Relaxed structures: SrFeNO2

The amount of C in SrFeNO2 was varied, by putting it in place of one N atom in cells of 30 and 20 atoms. In each cell the atoms and the lattice relaxed.

C substituting for N in SrFeNO2 (P4/mmm), 16.7% C, spin-polarized, relaxed in PBE (VASP):
{"group": "I4/mmm", "cell": {"a": 5.665, "c": 21.641}, "sites": [["C", "2a", 0, 0, 0], ["Fe", "4e", 0, 0, 0.0816], ["Fe", "4e", 0, 0, 0.2487], ["Fe", "4e", 0, 0, 0.4166], ["N", "2b", 0, 0, 0.5], ["N", "4e", 0, 0, 0.1689], ["N", "4e", 0, 0, 0.3339], ["O", "8f", 0.25, 0.25, 0.25], ["O", "16m", 0.2481, 0.2481, 0.083], ["Sr", "4c", 0, 0.5, 0], ["Sr", "8g", 0, 0.5, 0.1669]]}

C substituting for N in SrFeNO2 (P4/mmm), 25% C, spin-polarized, relaxed in PBE (VASP):
{"group": "I4/mmm", "cell": {"a": 8.003, "c": 7.236}, "sites": [["C", "2b", 0, 0, 0.5], ["Fe", "4d", 0, 0.5, 0.25], ["Fe", "4e", 0, 0, 0.2522], ["N", "2a", 0, 0, 0], ["N", "4c", 0, 0.5, 0], ["O", "16n", 0, 0.2496, 0.2551], ["Sr", "8h", 0.2439, 0.2439, 0]]}
